Tetragonal Ta3MoW4 from first principles

Ta3MoW4 was modelled from Ta3VW4 (P4/mmm) by replacing V by Mo.

How was it computed?
We optimised the atoms and lattice with plane-wave r2SCAN in our DFT code, keeping the symmetry. For comparison we relaxed it with the hybrid HSE06 (our DFT code).

Computing times, on virtual CPUs of a shared AMD EPYC server
Method | k-points | One run
r2SCAN (our DFT code) | 11×11×3 | 42 s on 1 CPU
LAK (VASP) | 11×11×3 | not given
HSE06 (our DFT code) | 9×9×3 | 28 s on 6 CPUs
One run is the wall time to compute the 8-atom cell from scratch, at fixed geometry with those k-points, plus any analysis of its bands, orbitals and charges, which differs between methods.

The resistivity is only the part that phonons cause in a perfect, ordered crystal, by the Boltzmann equation with harmonic phonons and no thermal expansion. In tests, half of 74 compounds measured 1.1 to 2 times r2SCAN's value, or 1.2 to 2.1 times PBEsol's, in part from their defects. A quarter measured more, carbides often several times as much, and a few about a third less than was computed. Spin-orbit coupling is left out, and can matter with Ta or W: in tests with Ta, W, Re, Ir and Pt, leaving it out put the resistivity 4 to 36% low. The mean over directions is the inverse of the mean conductivity, and is near a polycrystal's value. HSE06 tends to make a metal's bands too wide and its moments too large, so a GGA is often nearer to measurement.

Where are the atoms?
The crystal is tetragonal (P4/mmm). Its primitive cell in fractional coordinates:
a, b, c = 3.203, 3.203, 12.885 Å; α, β, γ = 90°, 90°, 90°
Mo 0 0 0.5
Ta 0 0 0
Ta 0 0 0.2515
Ta 0 0 0.7485
W 0.5 0.5 0.1267
W 0.5 0.5 0.8733
W 0.5 0.5 0.3796
W 0.5 0.5 0.6204

What does the calculation predict?
Property | Method and value
Formation energy (eV/atom) | r2SCAN gives −0.099, HSE06 gives −0.107
Volume per atom (Å³) | r2SCAN gives 16.53, HSE06 gives 16.45
Resistivity from phonons at 300 K (mean over directions), in μΩ cm | r2SCAN gives 4.89
Bulk modulus (GPa) | HSE06 gives 277

It has no band gap in r2SCAN, and the states at the Fermi level are mainly W d and Ta d. It has none in HSE06 either.

What is known of its stability?
At 0 K, r2SCAN finds no imaginary vibration in a supercell of 256 atoms.